Relaxed structures: InTe

In InTe, one In atom in 16 (4-fold site) was replaced by Zn, Sn or Bi. All runs used one cell of 32 atoms, in which the atoms and the lattice relaxed.

Zn substituting for In (4-fold site) in InTe (I4/mcm), 1 in 16, relaxed in r2SCAN (our DFT code):
{"group": "I-4m2", "cell": {"a": 11.976, "c": 14.381}, "sites": [["In", "2b", 0, 0, 0.5], ["In", "2c", 0, 0.5, 0.25], ["In", "2d", 0, 0.5, 0.75], ["In", "4e", 0, 0, 0.2461], ["In", "4f", 0, 0.5, 0.5009], ["In", "8g", 0.2365, 0.2365, 0], ["In", "8h", 0.243, 0.257, 0.75], ["Te", "8i", 0, 0.178, 0.8828], ["Te", "8i", 0, 0.1809, 0.3728], ["Te", "8i", 0, 0.317, 0.6256], ["Te", "8i", 0, 0.3177, 0.1247], ["Zn", "2a", 0, 0, 0]]}

Zn substituting for In (4-fold site) in InTe (I4/mcm), 1 in 16, relaxed in PBEsol (our DFT code):
{"group": "I-4m2", "cell": {"a": 11.608, "c": 14.101}, "sites": [["In", "2b", 0, 0, 0.5], ["In", "2c", 0, 0.5, 0.25], ["In", "2d", 0, 0.5, 0.75], ["In", "4e", 0, 0, 0.2452], ["In", "4f", 0, 0.5, 0.5005], ["In", "8g", 0.2438, 0.2438, 0], ["In", "8h", 0.2453, 0.2547, 0.75], ["Te", "8i", 0, 0.1852, 0.8834], ["Te", "8i", 0, 0.189, 0.3733], ["Te", "8i", 0, 0.3088, 0.6253], ["Te", "8i", 0, 0.3094, 0.125], ["Zn", "2a", 0, 0, 0]]}

Zn substituting for In (4-fold site) in InTe (I4/mcm), 1 in 16, relaxed in HSE06 (VASP):
{"group": "I-4m2", "cell": {"a": 11.805, "c": 14.246}, "sites": [["In", "2b", 0, 0, 0.5], ["In", "2c", 0, 0.5, 0.25], ["In", "2d", 0, 0.5, 0.75], ["In", "4e", 0, 0, 0.2454], ["In", "4f", 0, 0.5, 0.5003], ["In", "8g", 0.2416, 0.2416, 0], ["In", "8h", 0.2452, 0.2548, 0.75], ["Te", "8i", 0, 0.1817, 0.8818], ["Te", "8i", 0, 0.1838, 0.3732], ["Te", "8i", 0, 0.3144, 0.6251], ["Te", "8i", 0, 0.3147, 0.125], ["Zn", "2a", 0, 0, 0]]}

Sn substituting for In (4-fold site) in InTe (I4/mcm), 1 in 16, spin-polarized, relaxed in r2SCAN (our DFT code):
{"group": "I-4m2", "cell": {"a": 12.09, "c": 14.523}, "sites": [["In", "2b", 0, 0, 0.5], ["In", "2c", 0, 0.5, 0.25], ["In", "2d", 0, 0.5, 0.75], ["In", "4e", 0, 0, 0.2511], ["In", "4f", 0, 0.5, 0.0014], ["In", "8g", 0.2484, 0.2484, 0.5], ["In", "8h", 0.2478, 0.2522, 0.75], ["Sn", "2a", 0, 0, 0], ["Te", "8i", 0, 0.1807, 0.3759], ["Te", "8i", 0, 0.1854, 0.8678], ["Te", "8i", 0, 0.3191, 0.1256], ["Te", "8i", 0, 0.3203, 0.6245]]}

Sn substituting for In (4-fold site) in InTe (I4/mcm), 1 in 16, spin-polarized, relaxed in PBEsol (our DFT code):
{"group": "I-4m2", "cell": {"a": 11.677, "c": 14.253}, "sites": [["In", "2b", 0, 0, 0.5], ["In", "2c", 0, 0.5, 0.25], ["In", "2d", 0, 0.5, 0.75], ["In", "4e", 0, 0, 0.2508], ["In", "4f", 0, 0.5, 0.0016], ["In", "8g", 0.2498, 0.2498, 0], ["In", "8h", 0.2495, 0.2505, 0.75], ["Sn", "2a", 0, 0, 0], ["Te", "8i", 0, 0.1894, 0.3755], ["Te", "8i", 0, 0.1945, 0.8674], ["Te", "8i", 0, 0.3101, 0.1262], ["Te", "8i", 0, 0.3118, 0.6242]]}

Sn substituting for In (4-fold site) in InTe (I4/mcm), 1 in 16, spin-polarized, relaxed in r2SCANh (our DFT code):
{"group": "I-4m2", "cell": {"a": 12.066, "c": 14.486}, "sites": [["In", "2b", 0, 0, 0.5], ["In", "2c", 0, 0.5, 0.25], ["In", "2d", 0, 0.5, 0.75], ["In", "4e", 0, 0, 0.2511], ["In", "4f", 0, 0.5, 0.0014], ["In", "8g", 0.2486, 0.2486, 0.5], ["In", "8h", 0.248, 0.252, 0.75], ["Sn", "2a", 0, 0, 0], ["Te", "8i", 0, 0.1803, 0.3759], ["Te", "8i", 0, 0.1851, 0.8678], ["Te", "8i", 0, 0.3195, 0.1256], ["Te", "8i", 0, 0.3207, 0.6244]]}

Sn substituting for In (4-fold site) in InTe (I4/mcm), 1 in 16, spin-polarized, relaxed in HSE06 (our DFT code):
{"group": "I-4m2", "cell": {"a": 12.027, "c": 14.437}, "sites": [["In", "2b", 0, 0, 0.5], ["In", "2c", 0, 0.5, 0.25], ["In", "2d", 0, 0.5, 0.75], ["In", "4e", 0, 0, 0.2509], ["In", "4f", 0, 0.5, 0.0012], ["In", "8g", 0.2493, 0.2493, 0.5], ["In", "8h", 0.2487, 0.2513, 0.75], ["Sn", "2a", 0, 0, 0], ["Te", "8i", 0, 0.1814, 0.3757], ["Te", "8i", 0, 0.1862, 0.8681], ["Te", "8i", 0, 0.3184, 0.1258], ["Te", "8i", 0, 0.3196, 0.6245]]}

Bi substituting for In (4-fold site) in InTe (I4/mcm), 1 in 16, relaxed in r2SCAN (our DFT code):
{"group": "I-4m2", "cell": {"a": 12.146, "c": 14.576}, "sites": [["Bi", "2a", 0, 0, 0], ["In", "2b", 0, 0, 0.5], ["In", "2c", 0, 0.5, 0.25], ["In", "2d", 0, 0.5, 0.75], ["In", "4e", 0, 0, 0.2531], ["In", "4f", 0, 0.5, 0.0018], ["In", "8g", 0.2448, 0.2448, 0.5], ["In", "8h", 0.2491, 0.2509, 0.75], ["Te", "8i", 0, 0.1806, 0.3773], ["Te", "8i", 0, 0.1867, 0.8625], ["Te", "8i", 0, 0.3203, 0.1256], ["Te", "8i", 0, 0.3219, 0.6237]]}

Bi substituting for In (4-fold site) in InTe (I4/mcm), 1 in 16, relaxed in PBEsol (our DFT code):
{"group": "I-4m2", "cell": {"a": 11.67, "c": 14.339}, "sites": [["Bi", "2a", 0, 0, 0], ["In", "2b", 0, 0, 0.5], ["In", "2c", 0, 0.5, 0.25], ["In", "2d", 0, 0.5, 0.75], ["In", "4e", 0, 0, 0.2528], ["In", "4f", 0, 0.5, 0.0022], ["In", "8g", 0.2491, 0.2491, 0.5], ["In", "8h", 0.2495, 0.2505, 0.25], ["Te", "8i", 0, 0.1906, 0.3776], ["Te", "8i", 0, 0.1966, 0.864], ["Te", "8i", 0, 0.3096, 0.1251], ["Te", "8i", 0, 0.3125, 0.6226]]}

Bi substituting for In (4-fold site) in InTe (I4/mcm), 1 in 16, relaxed in r2SCANh (our DFT code):
{"group": "I-4m2", "cell": {"a": 12.123, "c": 14.543}, "sites": [["Bi", "2a", 0, 0, 0], ["In", "2b", 0, 0, 0.5], ["In", "2c", 0, 0.5, 0.25], ["In", "2d", 0, 0.5, 0.75], ["In", "4e", 0, 0, 0.253], ["In", "4f", 0, 0.5, 0.0017], ["In", "8g", 0.245, 0.245, 0.5], ["In", "8h", 0.249, 0.251, 0.75], ["Te", "8i", 0, 0.1802, 0.3772], ["Te", "8i", 0, 0.1864, 0.8626], ["Te", "8i", 0, 0.3207, 0.1256], ["Te", "8i", 0, 0.3222, 0.6238]]}

Bi substituting for In (4-fold site) in InTe (I4/mcm), 1 in 16, relaxed in HSE06 (VASP):
{"group": "I-4m2", "cell": {"a": 12.05, "c": 14.471}, "sites": [["Bi", "2a", 0, 0, 0], ["In", "2b", 0, 0, 0.5], ["In", "2c", 0, 0.5, 0.25], ["In", "2d", 0, 0.5, 0.75], ["In", "4e", 0, 0, 0.2527], ["In", "4f", 0, 0.5, 0.0015], ["In", "8g", 0.2468, 0.2468, 0.5], ["In", "8h", 0.25, 0.25, 0.75], ["Te", "8i", 0, 0.1818, 0.3769], ["Te", "8i", 0, 0.1882, 0.8633], ["Te", "8i", 0, 0.319, 0.1257], ["Te", "8i", 0, 0.3204, 0.624]]}
